Relaxed structures: YbB2

One point defect at a time was put into YbB2: Yb vacancy; He interstitial. The perfect cell has 54 atoms. Its lattice was held, and the atoms relaxed.

A neutral Yb vacancy in YbB2 (P6/mmm), 54-atom cell, relaxed in r2SCAN:
{"group": "R-3m", "cell": {"a": 9.683, "c": 23.029}, "sites": [["B", "18h", 0.1086, 0.5543, 0.9179], ["B", "18h", 0.1093, 0.5547, 0.4161], ["B", "18h", 0.1094, 0.5547, 0.0822], ["B", "18h", 0.1097, 0.2194, 0.0863], ["B", "18h", 0.1099, 0.2198, 0.9137], ["B", "18h", 0.1105, 0.5552, 0.2505], ["Yb", "3b", 0, 0, 0.5], ["Yb", "6c", 0, 0, 0.1688], ["Yb", "6c", 0, 0, 0.3331], ["Yb", "18f", 0, 0.3224, 0], ["Yb", "18g", 0, 0.3324, 0.5]]}

A neutral Yb vacancy in YbB2 (P6/mmm), 54-atom cell, relaxed in PBEsol:
{"group": "R-3m", "cell": {"a": 9.602, "c": 22.732}, "sites": [["B", "18h", 0.109, 0.5545, 0.918], ["B", "18h", 0.1096, 0.5548, 0.4161], ["B", "18h", 0.1097, 0.5549, 0.082], ["B", "18h", 0.11, 0.22, 0.0864], ["B", "18h", 0.1102, 0.2203, 0.9136], ["B", "18h", 0.1106, 0.5553, 0.2505], ["Yb", "3b", 0, 0, 0.5], ["Yb", "6c", 0, 0, 0.1686], ["Yb", "6c", 0, 0, 0.3331], ["Yb", "18f", 0, 0.3228, 0], ["Yb", "18g", 0, 0.3323, 0.5]]}

A neutral He interstitial in YbB2 (P6/mmm), 54-atom cell, relaxed in r2SCAN:
{"group": "R3m", "cell": {"a": 9.683, "c": 23.029}, "sites": [["B", "3a", 0, 0, 0.1382], ["B", "3a", 0, 0, 0.306], ["B", "3a", 0, 0, 0.4726], ["B", "3a", 0, 0, 0.6388], ["B", "3a", 0, 0, 0.7987], ["B", "3a", 0, 0, 0.979], ["B", "9b", 0.2206, 0.1103, 0.3059], ["B", "9b", 0.2209, 0.1104, 0.1385], ["B", "9b", 0.2214, 0.1107, 0.9728], ["B", "9b", 0.2217, 0.1108, 0.805], ["B", "9b", 0.222, 0.111, 0.4725], ["B", "9b", 0.222, 0.4441, 0.3054], ["B", "18c", 0.0001, 0.3341, 0.9724], ["B", "18c", 0.0003, 0.3335, 0.1387], ["He", "3a", 0, 0, 0.8888], ["Yb", "9b", 0.1012, 0.5506, 0.5556], ["Yb", "9b", 0.1093, 0.5546, 0.7224], ["Yb", "9b", 0.1096, 0.5548, 0.2223], ["Yb", "9b", 0.1097, 0.5549, 0.3884], ["Yb", "9b", 0.111, 0.2221, 0.3892], ["Yb", "9b", 0.1111, 0.2221, 0.2221]]}

A neutral He interstitial in YbB2 (P6/mmm), 54-atom cell, relaxed in PBEsol:
{"group": "R3m", "cell": {"a": 9.602, "c": 22.732}, "sites": [["B", "3a", 0, 0, 0.1382], ["B", "3a", 0, 0, 0.3058], ["B", "3a", 0, 0, 0.4727], ["B", "3a", 0, 0, 0.6388], ["B", "3a", 0, 0, 0.799], ["B", "3a", 0, 0, 0.9788], ["B", "9b", 0.2206, 0.1103, 0.3059], ["B", "9b", 0.2208, 0.1104, 0.1385], ["B", "9b", 0.2217, 0.1109, 0.9727], ["B", "9b", 0.222, 0.111, 0.8051], ["B", "9b", 0.2221, 0.111, 0.4725], ["B", "9b", 0.2221, 0.4442, 0.3054], ["B", "18c", 0.0004, 0.3335, 0.1387], ["B", "18c", 0.0006, 0.3333, 0.3057], ["He", "3a", 0, 0, 0.889], ["Yb", "9b", 0.1011, 0.5506, 0.5556], ["Yb", "9b", 0.1093, 0.5547, 0.7223], ["Yb", "9b", 0.1098, 0.5549, 0.2224], ["Yb", "9b", 0.1099, 0.555, 0.3886], ["Yb", "9b", 0.111, 0.2219, 0.3891], ["Yb", "9b", 0.1111, 0.2222, 0.2221]]}
